Relaxed structures from a DFT study of Y on Ge's site in GeO2 (P3121)

They can include metastable forms and reference structures, such as a clean host or a free molecule. Learned potentials proposed many of the starting structures, and made any amorphous part.

A periodic cell (23 Ge, 48 O and 1 Y atoms, net moment 1 μB), relaxed in HSE06:
72
Lattice="-4.9875 -8.6387 0 -9.9751 0 0 0 0 -11.3487" pbc="T T T"
Ge -11.018 -2.088 -11.289
O -6.57 -0.28 -11.061
O -4.339 -4.442 -10.973
O -9.146 -4.755 -10.74
O -1.532 -0.511 -10.74
O -4.093 -6.986 -10.079
O -8.655 -7.39 -10.022
O -11.287 -3.229 -10.005
O -6.194 -2.762 -9.987
Y -8.3 -0.242 -9.865
Ge -5.263 -4.156 -9.517
Ge -2.62 -0.011 -9.47
Ge -10.203 -4.45 -9.39
O -11.214 -5.821 -8.989
O -6.344 -5.402 -8.944
O -3.656 -1.286 -8.928
O -9.177 -1.705 -8.722
O -11.749 -8.311 -8.109
O -6.642 -8.118 -8.134
O -4.221 -3.871 -8.142
O -9.345 -4.237 -7.881
Ge -6.12 -6.539 -7.643
Ge -3.61 -2.358 -7.559
Ge -11.076 -6.734 -7.528
Ge -8.746 -2.657 -7.391
O -4.48 -6.817 -7.121
O -9.467 -7.022 -6.973
O -7.039 -2.74 -7.012
O -2 -2.625 -6.968
O -4.55 -1.693 -6.253
O -11.971 -6.118 -6.185
O -6.982 -5.996 -6.225
O -9.449 -1.963 -5.951
Ge -8.6 -6.257 -5.66
Ge -3.663 -6.252 -5.698
Ge -6.174 -1.982 -5.707
Ge -1.16 -2.005 -5.572
O -4.234 -4.698 -5.186
O -6.854 -0.447 -5.233
O -1.705 -0.412 -5.16
O -9.219 -4.735 -5.096
O -13.799 -7.348 -4.356
O -8.703 -7.316 -4.282
O -6.21 -2.953 -4.266
O -11.308 -3.06 -4.199
Ge -12.743 -8.618 -3.807
Ge -7.677 -8.616 -3.792
Ge -5.193 -4.274 -3.789
Ge -10.192 -4.304 -3.71
O -6.273 -5.547 -3.313
O -3.654 -1.332 -3.309
O -11.213 -5.61 -3.231
O -8.761 -1.238 -3.146
O -11.698 -8.184 -2.49
O -4.136 -3.904 -2.455
O -6.703 -8.187 -2.417
O -9.177 -3.866 -2.356
Ge -6.111 -6.624 -1.956
Ge -3.463 -2.389 -1.942
Ge -11.146 -6.666 -1.847
Ge -8.495 -2.355 -1.839
O -4.445 -6.736 -1.51
O -6.836 -2.588 -1.401
O -1.817 -2.608 -1.407
O -9.499 -6.891 -1.342
O -6.955 -6.023 -0.557
O -4.263 -1.686 -0.572
O -12.015 -5.927 -0.535
O -9.321 -1.772 -0.365
Ge -3.728 -6.013 -0.077
Ge -5.928 -1.811 -0.1
Ge -8.579 -6.278 -0.006

A periodic cell (23 Ge, 48 O and 1 Y atoms, charge +3, net moment 2 μB), relaxed in DD-RSH-CAM:
72
Lattice="-4.9875 -8.6387 0 -9.9751 0 0 0 0 -11.3487" pbc="T T T"
Ge -8.604 -6.229 -11.303
Ge -11.062 -1.962 -11.268
O -6.878 -0.612 -11.093
O -1.803 -0.465 -10.804
O -9.262 -4.77 -10.729
O -4.063 -4.746 -10.745
Y -11.332 -7.517 -10.271
O -6.272 -3.164 -10.053
O -8.856 -7.425 -10.045
O -13.985 -7.837 -9.93
O -11.031 -2.911 -9.83
Ge -5.207 -4.357 -9.488
Ge -2.768 -0.029 -9.445
Ge -10.118 -4.256 -9.319
O -9.158 -0.159 -9.288
O -6.146 -5.71 -9.008
O -3.784 -1.302 -8.939
O -11.113 -5.587 -8.844
O -11.592 -8.061 -8.286
O -6.839 -8.153 -8.093
O -4.293 -3.894 -8.115
O -9.02 -4.014 -8.03
Ge -6.123 -6.675 -7.588
Ge -3.684 -2.381 -7.604
Ge -11.137 -6.701 -7.428
O -2.064 -2.595 -7.064
O -4.536 -6.893 -6.998
O -9.51 -6.854 -6.898
Ge -8.645 -3.278 -6.567
O -6.986 -3.003 -6.506
O -12.031 -6.011 -6.153
O -6.985 -6.001 -6.241
O -4.501 -1.747 -6.23
O -9.567 -1.936 -6.095
Ge -1.271 -1.961 -5.696
Ge -8.54 -6.315 -5.635
Ge -3.665 -6.313 -5.645
Ge -6.011 -2.001 -5.494
O -9.106 -4.588 -5.274
O -6.74 -0.498 -5.157
O -1.821 -0.432 -5.168
O -4.205 -4.807 -4.998
O -11.34 -3.052 -4.35
O -13.732 -7.406 -4.322
O -8.653 -7.271 -4.215
O -5.89 -2.869 -3.994
Ge -10.213 -4.213 -3.85
Ge -7.721 -0.046 -3.82
Ge -2.737 -0.034 -3.777
Ge -5.192 -4.38 -3.691
O -11.014 -5.674 -3.488
O -6.339 -5.552 -3.235
O -8.652 -1.361 -3.249
O -3.649 -1.385 -3.214
O -11.666 -8.175 -2.547
O -9.272 -3.885 -2.485
O -6.764 -8.239 -2.421
O -4.088 -4.077 -2.205
Ge -11.068 -6.658 -2.1
Ge -6.231 -6.698 -1.949
Ge -8.602 -2.404 -1.884
Ge -3.565 -2.332 -1.796
O -4.584 -6.714 -1.481
O -7.041 -2.867 -1.372
O -2.025 -2.717 -1.177
O -9.723 -6.953 -1.076
Ge -3.732 -5.357 -0.922
O -12.085 -5.941 -0.842
O -7.049 -6.071 -0.576
O -9.51 -1.75 -0.584
O -4.57 -1.866 -0.536
Ge -6.225 -2.11 -0.055

A periodic cell (23 Ge, 48 O and 1 Y atoms, charge +2, net moment 1 μB), relaxed in DD-RSH-CAM:
72
Lattice="-4.9875 -8.6387 0 -9.9751 0 0 0 0 -11.3487" pbc="T T T"
Ge -8.61 -6.35 -11.303
Ge -11.024 -2.087 -11.223
O -6.857 -0.557 -11.181
O -4.243 -4.313 -11.057
O -9.252 -4.877 -10.725
O -1.668 -0.565 -10.737
Y -12.231 -7.64 -9.988
O -8.758 -7.507 -10.048
O -4.12 -6.438 -9.978
O -6.187 -3.016 -9.964
O -11.076 -3.105 -9.83
Ge -5.201 -4.376 -9.568
O -4.488 -7.575 -9.516
Ge -2.702 -0.079 -9.443
Ge -10.158 -4.459 -9.331
O -3.688 -1.382 -8.956
O -11.138 -5.813 -8.859
O -6.315 -5.535 -8.929
O -4.165 -4.004 -8.236
O -6.837 -8.156 -8.061
O -11.756 -8.228 -8.047
O -9.141 -4.175 -7.98
Ge -6.115 -6.657 -7.638
Ge -3.656 -2.481 -7.648
Ge -11.114 -6.842 -7.373
O -4.528 -6.852 -7.022
O -2.071 -2.682 -7.004
O -9.48 -6.979 -6.886
Ge -8.689 -3.379 -6.573
O -7.035 -3.068 -6.534
O -4.553 -1.841 -6.325
O -6.967 -6.038 -6.236
O -11.984 -6.057 -6.123
O -9.566 -2.005 -6.102
Ge -13.614 -6.346 -5.657
Ge -1.262 -2.01 -5.667
Ge -8.512 -6.378 -5.643
Ge -6.045 -2.054 -5.549
O -9.125 -4.67 -5.263
O -1.778 -0.463 -5.161
O -6.74 -0.551 -5.146
O -4.188 -4.84 -5.02
O -13.736 -7.468 -4.358
O -11.292 -3.079 -4.303
O -8.626 -7.313 -4.217
O -5.882 -2.893 -4.038
Ge -10.194 -4.27 -3.803
Ge -7.709 -0.077 -3.804
Ge -2.678 -0.044 -3.762
Ge -5.158 -4.387 -3.709
O -11.071 -5.667 -3.394
O -6.318 -5.531 -3.21
O -8.631 -1.374 -3.175
O -3.56 -1.423 -3.244
O -11.667 -8.182 -2.54
O -9.168 -3.929 -2.504
O -6.694 -8.227 -2.426
O -4.008 -4.069 -2.294
Ge -11.046 -6.698 -2.018
Ge -6.211 -6.675 -1.918
Ge -8.524 -2.462 -1.842
Ge -3.526 -2.346 -1.805
O -4.542 -6.676 -1.502
O -9.529 -6.925 -1.296
O -6.952 -2.883 -1.325
O -1.996 -2.762 -1.171
Ge -3.693 -5.315 -0.94
O -12.071 -5.969 -0.764
O -4.536 -1.707 -0.629
O -7.014 -6.123 -0.516
O -9.453 -1.905 -0.51
Ge -6.134 -2.049 -0.035

A periodic cell (23 Ge, 48 O and 1 Y atoms, charge +1), relaxed in DD-RSH-CAM:
72
Lattice="-4.9875 -8.6387 0 -9.9751 0 0 0 0 -11.3487" pbc="T T T"
Ge -11.081 -2.071 -11.272
O -12.98 -8.333 -10.852
O -6.65 -0.163 -10.778
O -9.139 -4.792 -10.74
O -1.451 -0.516 -10.594
O -5.843 -3.176 -10.382
O -4.196 -5.865 -10.217
O -8.575 -7.371 -10.042
O -11.254 -3.229 -10.019
Ge -5.094 -4.464 -9.539
Ge -7.579 -8.602 -9.433
Ge -10.215 -4.471 -9.429
O -11.181 -5.825 -9.02
O -8.894 -1.671 -8.854
Y -13.96 -8.288 -8.752
O -6.384 -5.285 -8.752
O -3.623 -1.164 -8.828
O -6.422 -7.977 -8.258
O -4.047 -3.861 -8.328
O -9.377 -4.157 -7.953
O -12.152 -8.07 -7.833
Ge -3.624 -2.366 -7.596
Ge -11.208 -6.713 -7.534
Ge -6.241 -6.418 -7.483
Ge -8.726 -2.636 -7.477
O -9.603 -6.989 -6.953
O -4.572 -6.678 -7.038
O -2.042 -2.546 -6.98
O -7.111 -2.794 -6.913
O -12.001 -5.797 -6.275
O -4.616 -1.846 -6.308
O -9.546 -1.774 -6.198
O -7.133 -6.062 -6.112
Ge -3.583 -6.127 -5.668
Ge -6.201 -2.023 -5.682
Ge -8.777 -6.265 -5.641
Ge -1.185 -1.913 -5.637
O -9.294 -4.7 -5.189
O -1.796 -0.374 -5.175
O -4.266 -4.679 -5.069
O -6.73 -0.483 -5.142
O -13.635 -7.297 -4.423
O -8.775 -7.285 -4.259
O -6.243 -2.985 -4.253
O -11.245 -2.937 -4.26
Ge -12.662 -8.58 -3.822
Ge -7.72 -8.56 -3.8
Ge -10.202 -4.217 -3.819
Ge -5.217 -4.231 -3.7
O -11.142 -5.545 -3.294
O -3.694 -1.242 -3.292
O -6.165 -5.562 -3.191
O -8.753 -1.126 -3.208
O -11.666 -8.102 -2.489
O -6.735 -8.147 -2.453
O -9.157 -3.793 -2.527
O -4.31 -3.735 -2.319
Ge -10.94 -6.631 -1.993
Ge -6.07 -6.672 -1.899
Ge -8.638 -2.274 -1.938
Ge -3.668 -2.199 -1.875
O -4.431 -6.968 -1.449
O -9.355 -6.829 -1.389
O -7.024 -2.392 -1.377
O -2.113 -2.504 -1.239
O -11.867 -5.984 -0.666
O -4.56 -1.401 -0.628
O -6.871 -6.076 -0.496
O -9.517 -1.846 -0.542
Ge -13.33 -6.66 -0.175
Ge -6.129 -1.801 -0.059
Ge -8.509 -6.256 -0.001

A periodic cell (23 Ge, 48 O and 1 Y atoms, net moment 1 μB), relaxed in DD-RSH-CAM:
72
Lattice="-4.9875 -8.6387 0 -9.9751 0 0 0 0 -11.3487" pbc="T T T"
Ge -11.042 -2.098 -11.291
O -6.636 -0.336 -11.067
O -4.324 -4.476 -10.964
O -9.202 -4.84 -10.744
O -1.592 -0.565 -10.736
O -4.11 -7.016 -10.146
O -8.608 -7.409 -10.045
O -11.243 -3.227 -10.008
O -6.189 -2.801 -10.029
Y -8.106 -0.092 -9.657
Ge -5.239 -4.143 -9.537
Ge -2.589 0.001 -9.459
Ge -10.21 -4.458 -9.413
O -11.182 -5.807 -8.913
O -6.263 -5.387 -8.928
O -3.618 -1.216 -8.848
O -9.107 -1.611 -8.739
O -6.601 -8.059 -8.175
O -4.217 -3.803 -8.192
O -9.342 -4.165 -7.95
O -11.623 -8.257 -7.89
Ge -6.062 -6.522 -7.655
Ge -3.626 -2.333 -7.549
Ge -10.994 -6.631 -7.427
Ge -8.756 -2.615 -7.445
O -4.436 -6.782 -7.128
O -7.085 -2.685 -7.011
O -9.397 -6.907 -6.934
O -2.059 -2.632 -6.923
O -4.601 -1.713 -6.278
O -6.911 -6.011 -6.237
O -11.967 -6.082 -6.144
O -9.494 -2.008 -6.012
Ge -3.646 -6.264 -5.688
Ge -6.197 -1.987 -5.715
Ge -8.492 -6.246 -5.619
Ge -11.14 -2.06 -5.572
O -6.847 -0.49 -5.171
O -9.18 -4.781 -5.059
O -4.232 -4.755 -5.149
O -1.688 -0.496 -5.118
O -13.78 -7.399 -4.411
O -8.598 -7.344 -4.308
O -6.195 -2.998 -4.331
O -11.266 -3.123 -4.23
Ge -5.204 -4.286 -3.805
Ge -7.777 -0.008 -3.8
Ge -2.646 -0.014 -3.779
Ge -10.172 -4.343 -3.714
O -6.281 -5.533 -3.322
O -3.611 -1.324 -3.265
O -11.161 -5.636 -3.206
O -8.759 -1.257 -3.15
O -11.773 -8.157 -2.492
O -4.181 -3.872 -2.487
O -6.672 -8.162 -2.446
O -9.191 -3.859 -2.388
Ge -6.146 -6.601 -1.98
Ge -3.511 -2.396 -1.924
Ge -11.175 -6.688 -1.845
Ge -8.547 -2.364 -1.848
O -4.502 -6.661 -1.536
O -6.912 -2.596 -1.406
O -9.567 -6.936 -1.302
O -1.906 -2.624 -1.349
O -12.065 -5.973 -0.558
O -7.034 -6.039 -0.624
O -4.373 -1.728 -0.609
O -9.397 -1.822 -0.423
Ge -3.759 -6.026 -0.114
Ge -6.013 -1.843 -0.125
Ge -8.611 -6.323 -0.02

A periodic cell (23 Ge, 48 O and 1 Y atoms, charge -1), relaxed in DD-RSH-CAM:
72
Lattice="-4.9875 -8.6387 0 -9.9751 0 0 0 0 -11.3487" pbc="T T T"
Ge -11.041 -2.124 -11.27
O -6.669 -0.317 -11.117
O -4.354 -4.508 -10.973
O -9.207 -4.844 -10.712
O -1.607 -0.585 -10.744
O -8.593 -7.415 -10.057
O -4.078 -7.036 -10.085
O -11.259 -3.259 -9.997
O -6.193 -2.795 -10.045
Ge -5.25 -4.139 -9.547
Y -7.917 -0.013 -9.468
Ge -2.578 0 -9.461
Ge -10.234 -4.496 -9.37
O -11.185 -5.835 -8.877
O -6.275 -5.377 -8.922
O -3.6 -1.229 -8.866
O -9.079 -1.611 -8.825
O -6.6 -8.05 -8.176
O -4.224 -3.794 -8.203
O -9.336 -4.137 -7.941
O -11.668 -8.321 -7.816
Ge -6.061 -6.512 -7.647
Ge -3.63 -2.327 -7.558
Ge -8.751 -2.574 -7.493
Ge -11.048 -6.815 -7.438
O -4.445 -6.763 -7.113
O -9.402 -6.913 -6.953
O -7.089 -2.681 -7.017
O -2.06 -2.615 -6.935
O -4.588 -1.718 -6.273
O -6.926 -6.005 -6.24
O -11.921 -6.04 -6.148
O -9.496 -1.954 -6.06
Ge -13.559 -6.261 -5.706
Ge -8.522 -6.245 -5.654
Ge -6.201 -1.958 -5.741
Ge -11.13 -2.046 -5.591
O -4.204 -4.76 -5.155
O -9.173 -4.775 -5.061
O -6.798 -0.49 -5.099
O -1.687 -0.489 -5.117
O -13.763 -7.385 -4.413
O -6.191 -3.009 -4.375
O -8.601 -7.329 -4.317
O -11.252 -3.111 -4.25
Ge -12.767 -8.637 -3.785
Ge -7.64 -8.636 -3.787
Ge -5.191 -4.281 -3.834
Ge -10.183 -4.354 -3.734
O -6.257 -5.525 -3.315
O -3.604 -1.312 -3.26
O -11.18 -5.626 -3.193
O -8.772 -1.251 -3.154
O -11.782 -8.146 -2.474
O -6.679 -8.144 -2.455
O -4.177 -3.862 -2.509
O -9.191 -3.874 -2.415
Ge -6.139 -6.591 -1.975
Ge -8.565 -2.376 -1.863
Ge -3.52 -2.393 -1.922
Ge -11.189 -6.68 -1.828
O -4.508 -6.695 -1.499
O -6.926 -2.603 -1.426
O -9.574 -6.915 -1.299
O -1.925 -2.632 -1.332
O -12.077 -5.956 -0.552
O -7.046 -6.024 -0.632
O -4.401 -1.728 -0.622
O -9.421 -1.874 -0.451
Ge -3.76 -6.07 -0.068
Ge -6.049 -1.824 -0.141
Ge -8.618 -6.311 -0.012

A periodic cell (23 Ge, 48 O and 1 Y atoms, net moment 1 μB), relaxed in DD-RSH-CAM:
72
Lattice="-4.9875 -8.6387 0 -9.9751 0 0 0 0 -11.3487" pbc="T T T"
Ge -11.016 -2.104 -11.285
O -6.609 -0.35 -11.094
O -4.321 -4.47 -10.956
O -9.14 -4.821 -10.706
O -1.516 -0.563 -10.701
O -8.61 -7.439 -10.077
O -4.059 -6.997 -10.101
O -11.213 -3.238 -10.018
O -6.17 -2.802 -10.026
Y -8.294 -0.251 -9.903
Ge -5.238 -4.156 -9.525
Ge -2.593 -0.015 -9.467
Ge -10.179 -4.456 -9.39
O -11.182 -5.793 -8.956
O -6.28 -5.391 -8.933
O -3.606 -1.257 -8.886
O -9.127 -1.663 -8.696
O -6.64 -8.063 -8.169
O -4.216 -3.818 -8.177
O -11.775 -8.269 -8.089
O -9.339 -4.19 -7.905
Ge -6.123 -6.519 -7.646
Ge -3.625 -2.339 -7.554
Ge -11.1 -6.703 -7.515
Ge -8.749 -2.639 -7.393
O -4.525 -6.791 -7.077
O -7.078 -2.721 -6.97
O -9.519 -6.976 -6.945
O -2.054 -2.609 -6.922
O -7.028 -6.002 -6.272
O -4.597 -1.701 -6.288
O -12.02 -6.118 -6.208
O -9.489 -2.01 -5.97
Ge -8.606 -6.264 -5.661
Ge -3.677 -6.265 -5.687
Ge -6.184 -1.982 -5.703
Ge -1.171 -2.029 -5.567
O -6.852 -0.484 -5.184
O -9.237 -4.781 -5.071
O -4.231 -4.741 -5.146
O -1.688 -0.459 -5.123
O -13.768 -7.37 -4.378
O -8.647 -7.339 -4.323
O -6.159 -2.962 -4.295
O -11.285 -3.082 -4.215
Ge -12.738 -8.619 -3.801
Ge -7.644 -8.615 -3.79
Ge -5.174 -4.264 -3.787
Ge -10.189 -4.306 -3.712
O -6.243 -5.509 -3.291
O -3.596 -1.306 -3.268
O -11.177 -5.593 -3.192
O -8.725 -1.219 -3.114
O -11.717 -8.138 -2.512
O -6.682 -8.131 -2.454
O -4.127 -3.865 -2.482
O -9.192 -3.821 -2.39
Ge -6.117 -6.591 -1.962
Ge -3.464 -2.382 -1.937
Ge -11.156 -6.663 -1.846
Ge -8.501 -2.353 -1.844
O -4.482 -6.695 -1.485
O -6.874 -2.61 -1.392
O -1.849 -2.588 -1.368
O -9.541 -6.879 -1.315
O -12.048 -5.955 -0.56
O -7.004 -6.037 -0.602
O -4.311 -1.734 -0.601
O -9.347 -1.791 -0.393
Ge -3.729 -6.016 -0.079
Ge -5.952 -1.85 -0.119
Ge -8.589 -6.306 -0.013

A periodic cell (24 Ge and 48 O atoms), relaxed in DD-RSH-CAM:
72
Lattice="-4.9875 -8.6387 0 -9.9751 0 0 0 0 -11.3487" pbc="T T T"
Ge -13.596 -6.314 -11.345
O -9.185 -4.774 -10.793
O -4.231 -4.81 -10.803
O -1.72 -0.473 -10.8
O -6.699 -0.442 -10.791
O -13.699 -7.388 -10.008
O -8.682 -7.362 -10.025
O -11.194 -3.06 -10.016
O -6.159 -3.017 -10.015
Ge -7.676 -8.632 -9.464
Ge -10.182 -4.328 -9.464
Ge -5.179 -4.31 -9.466
Ge -7.693 -0.013 -9.455
O -11.162 -5.631 -8.936
O -6.213 -5.554 -8.887
O -8.674 -1.317 -8.927
O -3.69 -1.263 -8.9
O -11.738 -8.179 -8.1
O -6.698 -8.157 -8.135
O -9.237 -3.867 -8.103
O -4.181 -3.858 -8.141
Ge -11.101 -6.677 -7.573
Ge -6.112 -6.65 -7.567
Ge -8.605 -2.366 -7.569
Ge -3.605 -2.348 -7.57
O -9.497 -6.914 -7.015
O -4.504 -6.869 -7.017
O -6.999 -2.605 -7.02
O -2.002 -2.566 -7.009
O -7.005 -6.064 -6.218
O -11.98 -6.04 -6.241
O -4.509 -1.757 -6.234
O -9.48 -1.731 -6.233
Ge -13.584 -6.27 -5.681
Ge -8.614 -6.293 -5.677
Ge -11.086 -1.953 -5.676
Ge -6.115 -1.984 -5.684
O -9.233 -4.792 -5.132
O -4.204 -4.767 -5.112
O -6.725 -0.478 -5.139
O -1.716 -0.444 -5.133
O -8.698 -7.364 -4.335
O -13.66 -7.348 -4.345
O -6.204 -3.052 -4.341
O -11.166 -3.015 -4.329
Ge -12.665 -8.629 -3.795
Ge -7.684 -8.636 -3.795
Ge -10.177 -4.303 -3.783
Ge -5.19 -4.315 -3.78
O -3.678 -1.297 -3.26
O -11.198 -5.553 -3.209
O -6.18 -5.604 -3.237
O -8.688 -1.247 -3.216
O -11.667 -8.162 -2.476
O -9.175 -3.845 -2.464
O -6.726 -8.176 -2.445
O -4.24 -3.848 -2.427
Ge -11.09 -6.657 -1.898
Ge -6.104 -6.677 -1.898
Ge -8.592 -2.339 -1.892
Ge -3.605 -2.346 -1.9
O -9.481 -6.87 -1.353
O -4.496 -6.916 -1.347
O -6.983 -2.551 -1.341
O -2.001 -2.585 -1.345
O -6.98 -6.064 -0.553
O -4.486 -1.707 -0.569
O -11.99 -6.09 -0.547
O -9.484 -1.758 -0.544
Ge -8.591 -6.28 -0.008
Ge -11.092 -1.98 0
Ge -6.09 -1.942 -0.007

A periodic cell (23 Ge, 48 O and 1 Y atoms, charge +1), relaxed in r2SCAN:
72
Lattice="-4.9875 -8.6387 0 -9.9751 0 0 0 0 -11.3487" pbc="T T T"
Ge -8.493 -6.2 -11.332
Ge -11.049 -2.061 -11.282
O -12.922 -8.319 -10.85
O -9.155 -4.671 -10.796
O -6.515 -0.084 -10.786
O -1.441 -0.434 -10.656
O -5.946 -3.165 -10.3
O -4.227 -5.932 -10.162
O -8.671 -7.314 -9.974
O -11.382 -3.203 -9.979
Ge -7.644 -8.621 -9.451
Ge -5.15 -4.494 -9.497
Ge -10.268 -4.464 -9.428
O -11.247 -5.888 -9.095
O -8.931 -1.758 -8.956
O -3.746 -1.236 -8.926
Y -14.007 -8.334 -8.78
O -6.52 -5.339 -8.769
O -6.468 -8.086 -8.185
O -4.072 -3.968 -8.208
O -12.143 -8.208 -7.862
O -9.392 -4.248 -7.9
Ge -11.189 -6.805 -7.573
Ge -3.618 -2.386 -7.587
Ge -8.692 -2.672 -7.501
Ge -6.291 -6.462 -7.441
O -4.557 -6.714 -7.071
O -1.944 -2.527 -7.076
O -9.516 -7.058 -7.017
O -7.007 -2.811 -6.99
O -11.929 -5.824 -6.262
O -4.519 -1.753 -6.219
O -9.447 -1.675 -6.202
O -7.093 -6.008 -5.987
Ge -3.576 -6.105 -5.67
Ge -6.181 -1.964 -5.681
Ge -1.148 -1.827 -5.666
Ge -8.812 -6.227 -5.634
O -9.303 -4.59 -5.233
O -6.718 -0.363 -5.178
O -1.804 -0.245 -5.238
O -4.276 -4.585 -5.138
O -13.741 -7.249 -4.349
O -8.897 -7.246 -4.192
O -6.33 -2.932 -4.205
O -11.312 -2.842 -4.232
Ge -12.7 -8.562 -3.795
Ge -7.772 -8.548 -3.798
Ge -10.252 -4.175 -3.81
Ge -5.263 -4.232 -3.706
O -11.235 -5.566 -3.376
O -3.775 -1.296 -3.36
O -8.828 -1.175 -3.258
O -6.268 -5.601 -3.25
O -11.674 -8.155 -2.401
O -6.76 -8.235 -2.381
O -9.174 -3.881 -2.446
O -4.307 -3.835 -2.263
Ge -10.907 -6.619 -2.008
Ge -6.066 -6.695 -1.892
Ge -8.594 -2.304 -1.925
Ge -3.61 -2.251 -1.894
O -4.364 -6.992 -1.528
O -6.903 -2.404 -1.451
O -9.266 -6.851 -1.438
O -1.966 -2.566 -1.366
O -11.787 -5.872 -0.636
O -9.401 -1.811 -0.451
O -4.401 -1.423 -0.536
O -6.789 -6.033 -0.418
Ge -13.287 -6.616 -0.182
Ge -6.062 -1.776 -0.048

A periodic cell (23 Ge, 48 O and 1 Y atoms, charge +1), relaxed in r2SCAN:
72
Lattice="-4.9875 -8.6387 0 -9.9751 0 0 0 0 -11.3487" pbc="T T T"
Ge -8.503 -6.2 -11.334
Ge -11.051 -2.062 -11.282
O -12.914 -8.311 -10.845
O -9.169 -4.669 -10.81
O -6.509 -0.07 -10.812
O -1.442 -0.436 -10.649
O -5.957 -3.132 -10.246
O -4.239 -5.952 -10.135
O -8.672 -7.309 -9.969
O -11.383 -3.198 -9.971
Ge -5.161 -4.491 -9.485
Ge -7.649 -8.622 -9.447
Ge -10.261 -4.457 -9.423
O -11.239 -5.884 -9.097
O -8.916 -1.758 -8.98
O -3.755 -1.244 -8.94
Y -14.018 -8.345 -8.8
O -6.529 -5.341 -8.763
O -6.469 -8.095 -8.186
O -4.086 -3.974 -8.192
O -12.14 -8.226 -7.906
O -9.375 -4.24 -7.898
Ge -11.195 -6.821 -7.585
Ge -3.623 -2.382 -7.591
Ge -8.674 -2.656 -7.513
Ge -6.289 -6.472 -7.44
O -4.553 -6.728 -7.079
O -1.946 -2.511 -7.089
O -9.52 -7.061 -7.025
O -6.992 -2.809 -6.991
O -11.932 -5.85 -6.264
O -9.446 -1.651 -6.226
O -4.512 -1.737 -6.222
O -7.093 -6.02 -5.989
Ge -3.578 -6.117 -5.674
Ge -6.173 -1.957 -5.679
Ge -1.141 -1.82 -5.677
Ge -8.816 -6.232 -5.638
O -9.298 -4.589 -5.236
O -6.721 -0.357 -5.181
O -1.79 -0.238 -5.233
O -4.256 -4.59 -5.13
O -13.751 -7.255 -4.35
O -8.907 -7.255 -4.196
O -6.318 -2.93 -4.205
O -11.3 -2.836 -4.242
Ge -12.703 -8.56 -3.795
Ge -7.77 -8.548 -3.8
Ge -10.247 -4.173 -3.812
Ge -5.259 -4.239 -3.707
O -11.228 -5.571 -3.389
O -3.763 -1.306 -3.362
O -8.816 -1.188 -3.258
O -6.275 -5.599 -3.246
O -6.767 -8.228 -2.375
O -11.691 -8.149 -2.389
O -9.189 -3.879 -2.43
O -4.31 -3.845 -2.26
Ge -10.922 -6.61 -2.006
Ge -6.068 -6.691 -1.887
Ge -8.591 -2.306 -1.913
Ge -3.602 -2.264 -1.897
O -4.361 -6.968 -1.512
O -9.283 -6.858 -1.433
O -1.956 -2.578 -1.369
O -6.901 -2.418 -1.433
O -11.804 -5.841 -0.641
O -4.388 -1.454 -0.524
O -6.797 -6.029 -0.414
O -9.404 -1.8 -0.447
Ge -13.287 -6.605 -0.166
Ge -6.057 -1.773 -0.039
